Crystal record: Ga5Al2N5As2 (Cm)

Ga5Al2N5As2 was built from Ga5Al2N5P2 (Cm; itself made from GaN by substitution) by replacing P by As.

Structure relaxed by r2SCAN in the program VASP. Relaxed separately: PBEsol (VASP) and the machine-learned potential PET-MAD-S 1.6.

Computing times, on virtual CPUs of a shared AMD EPYC server
Method | k-points | One run
r2SCAN (VASP) | 9×7×9 | 4.8 min on 16 CPUs
PBEsol (VASP) | 9×7×9 | 3.4 min on 16 CPUs
HSE06 (VASP) | 5×4×5 | 2.4 h on 16 CPUs
PET-MAD-S 1.6 | n/a | under 1 s on 1 CPU
One run is the wall time to compute the 14-atom cell from scratch, at fixed geometry with those k-points, plus any analysis of its bands, orbitals and charges, which differs between methods.

The density of states is a broadened average over interpolated bands, and can be 20% or more from the value at the Fermi level itself.

The crystal is monoclinic (Cm). Its primitive cell in extended XYZ format, in Å:
14
Lattice="0 3.3917 0 -0.9297 0 4.6635 11.2702 -1.6959 4.7334" pbc="T T T"
N 0.824 0 3.848
N 4.311 0 4.545
N 5.501 1.696 7.199
N 9.12 1.696 7.882
N 10.987 0 5.951
Al 2.422 0 4.918
Al 9.369 0 6.933
As 3.125 1.696 1.846
As 7.695 0 5.243
Ga -0.023 0 0.12
Ga 0.959 1.696 2.747
Ga 4.768 1.696 3.565
Ga 5.484 0 6.127
Ga 8.075 1.696 3.69

Formation energy (eV/atom): r2SCAN gives −0.562, PBEsol gives −0.481, PET-MAD-S 1.6 gives −0.553
Volume per atom (Å³): r2SCAN gives 13.80, PBEsol gives 13.72, PET-MAD-S 1.6 gives 13.69
Bulk modulus (GPa): PET-MAD-S 1.6 gives 140
Density of states within 0.4 eV of E_F (states/eV per atom): r2SCAN gives 0.05, PBEsol gives 0.09

It has no band gap in r2SCAN.

At 0 K, PET-MAD-S 1.6 finds no imaginary vibration in a supercell of 56 atoms.